Relaxed structures from a DFT study of SnO2 (P42/mnm) with Ti on 6.25% of the Sn sites (1.7×10²¹ cm⁻³); periodic array of neutral dopants, at the undoped r2SCAN lattice

They can include metastable forms, forms that only their symmetry keeps from distorting, and reference structures, such as a clean host or a free molecule. Many lattices were held, and may come from another functional.

A doped cell (Sn15TiO32), relaxed in r2SCAN on the undoped crystal's lattice:
{"group": "Fmmm", "cell": {"a": 12.804, "b": 13.461, "c": 13.461}, "sites": [["O", "8i", 0, 0, 0.1486], ["O", "8i", 0, 0, 0.3461], ["O", "16j", 0.25, 0.25, 0.0969], ["O", "16m", 0, 0.2484, 0.4026], ["O", "16n", 0.2498, 0, 0.3472], ["O", "16o", 0.119, 0.0948, 0], ["O", "16o", 0.1258, 0.0972, 0.5], ["O", "32p", 0.125, 0.1528, 0.249], ["Sn", "4b", 0, 0, 0.5], ["Sn", "8c", 0, 0.25, 0.25], ["Sn", "8f", 0.25, 0.25, 0.25], ["Sn", "8g", 0.2481, 0, 0], ["Sn", "16n", 0.1244, 0, 0.2484], ["Sn", "16o", 0.1245, 0.2491, 0], ["Ti", "4a", 0, 0, 0]]}
